Relaxed structures: ReSTe

In ReSTe, one Re atom in 16 was replaced by Ge or Rh. All runs used one cell of 48 atoms, in which the atoms and the lattice relaxed.

Ge substituting for Re in ReSTe (F-43m), 1 in 16, spin-polarized, relaxed in r2SCAN:
{"group": "R3m", "cell": {"a": 14.293, "c": 17.979}, "sites": [["Ge", "3a", 0, 0, 0.6316], ["Re", "9b", 0.102, 0.2041, 0.8049], ["Re", "9b", 0.1294, 0.0647, 0.455], ["Re", "9b", 0.1673, 0.3345, 0.9291], ["Re", "18c", 0.1013, 0.3977, 0.8008], ["S", "3a", 0, 0, 0.3606], ["S", "9b", 0.0035, 0.5017, 0.3748], ["S", "9b", 0.0756, 0.1513, 0.54], ["S", "9b", 0.1617, 0.0808, 0.2077], ["S", "18c", 0.0832, 0.4117, 0.5438], ["Te", "3a", 0, 0, 0.8754], ["Te", "9b", 0.0862, 0.1724, 0.0423], ["Te", "9b", 0.1693, 0.3387, 0.2009], ["Te", "9b", 0.1743, 0.0871, 0.7218], ["Te", "18c", 0.0825, 0.4131, 0.0391]]}

Ge substituting for Re in ReSTe (F-43m), 1 in 16, spin-polarized, relaxed in PBEsol:
{"group": "R3m", "cell": {"a": 14.131, "c": 17.784}, "sites": [["Ge", "3a", 0, 0, 0.6317], ["Re", "9b", 0.1018, 0.2035, 0.8047], ["Re", "9b", 0.1301, 0.065, 0.4549], ["Re", "9b", 0.1672, 0.3345, 0.9294], ["Re", "18c", 0.1011, 0.3981, 0.8007], ["S", "3a", 0, 0, 0.3591], ["S", "9b", 0.0035, 0.5018, 0.3732], ["S", "9b", 0.0762, 0.1524, 0.5407], ["S", "9b", 0.1594, 0.0797, 0.2082], ["S", "18c", 0.0843, 0.4105, 0.5443], ["Te", "3a", 0, 0, 0.8761], ["Te", "9b", 0.0857, 0.1714, 0.042], ["Te", "9b", 0.1695, 0.339, 0.2017], ["Te", "9b", 0.1766, 0.0883, 0.7216], ["Te", "18c", 0.0819, 0.4136, 0.039]]}

Rh substituting for Re in ReSTe (F-43m), 1 in 16, relaxed in r2SCAN:
48
Lattice="10.0841 -0.0182 0.0182 0.0176 -10.1873 0.0975 -0.0176 0.0975 -10.1873" pbc="T T T"
Re 0.974 -0.887 -9.185
Re 9.111 -9.112 -9.107
Re 6.021 -5.989 -9.139
Re 4.054 -4.018 -9.139
Te 6.329 -8.781 -8.853
Te 3.759 -1.231 -8.859
S 1.317 -8.784 -8.809
S 3.738 -6.31 -8.818
Te 8.802 -6.324 -8.805
Te 1.268 -3.693 -8.827
S 6.339 -3.707 -8.808
S 8.77 -1.204 -8.846
Te 1.252 -1.241 -6.384
S 3.669 -8.809 -6.319
Te 8.778 -8.793 -6.336
S 1.317 -6.32 -6.345
Te 6.329 -6.275 -6.348
Te 3.77 -3.691 -6.346
S 8.783 -3.735 -6.31
S 6.303 -1.109 -6.261
Re 5.971 -8.994 -6.134
Re 4.047 -0.9 -6.055
Re 9.111 -6.022 -6.017
Re 0.986 -4.033 -6.024
Re 0.991 -6.041 -4.054
Re 4.065 -9.17 -4.042
Re 9.106 -4.086 -4.025
S 6.32 -8.965 -3.832
S 3.638 -1.243 -3.795
Rh 5.995 -1.21 -3.828
Te 1.269 -8.842 -3.7
Te 3.776 -6.367 -3.71
S 8.788 -6.38 -3.737
S 1.312 -3.753 -3.733
Te 6.325 -3.826 -3.678
Te 8.748 -1.314 -3.724
Te 3.787 -8.88 -1.25
S 1.312 -1.306 -1.286
S 8.8 -8.916 -1.206
Te 1.285 -6.399 -1.248
S 6.356 -6.418 -1.235
S 3.76 -3.799 -1.239
Te 8.827 -3.807 -1.232
Te 6.325 -1.361 -1.213
Re 9.106 -1.014 -0.953
Re 1.003 -9.202 -0.908
Re 4.071 -6.087 -0.924
Re 6.046 -4.131 -0.908

Rh substituting for Re in ReSTe (F-43m), 1 in 16, relaxed in PBEsol:
48
Lattice="9.9622 -0.0191 0.0191 0.0186 -10.0767 0.1047 -0.0186 0.1047 -10.0767" pbc="T T T"
Re 0.966 -0.871 -9.083
Re 8.999 -9.001 -8.996
Re 5.952 -5.919 -9.033
Re 3.999 -3.963 -9.032
Te 6.243 -8.687 -8.756
Te 3.728 -1.204 -8.767
S 1.321 -8.664 -8.69
S 3.675 -6.251 -8.701
Te 8.706 -6.24 -8.712
Te 1.242 -3.649 -8.734
S 6.278 -3.641 -8.692
S 8.646 -1.198 -8.735
S 1.321 -6.261 -6.288
Te 6.243 -6.196 -6.265
Te 3.739 -3.66 -6.264
S 8.66 -3.674 -6.256
Te 1.234 -1.215 -6.303
S 3.603 -8.704 -6.248
Te 8.683 -8.704 -6.248
S 6.26 -1.105 -6.189
Re 5.904 -8.891 -6.061
Re 8.999 -5.956 -5.95
Re 0.98 -3.981 -5.958
Re 4.004 -0.895 -5.988
Re 4.022 -9.069 -3.981
Re 0.985 -5.974 -4.004
Re 8.99 -4.033 -3.976
S 6.279 -8.868 -3.77
Rh 5.877 -1.182 -3.798
Te 1.253 -8.754 -3.661
Te 3.746 -6.289 -3.671
S 8.665 -6.322 -3.677
S 1.313 -3.693 -3.672
Te 8.64 -1.283 -3.697
S 3.548 -1.241 -3.739
Te 6.232 -3.795 -3.645
S 1.313 -1.308 -1.287
Te 3.757 -8.793 -1.215
S 8.679 -8.801 -1.201
S 6.297 -6.364 -1.234
Te 1.26 -6.323 -1.226
Te 8.731 -3.769 -1.21
S 3.698 -3.741 -1.238
Te 6.232 -1.334 -1.185
Re 0.998 -9.098 -0.894
Re 4.018 -6.024 -0.912
Re 5.977 -4.082 -0.898
Re 8.99 -1.004 -0.947
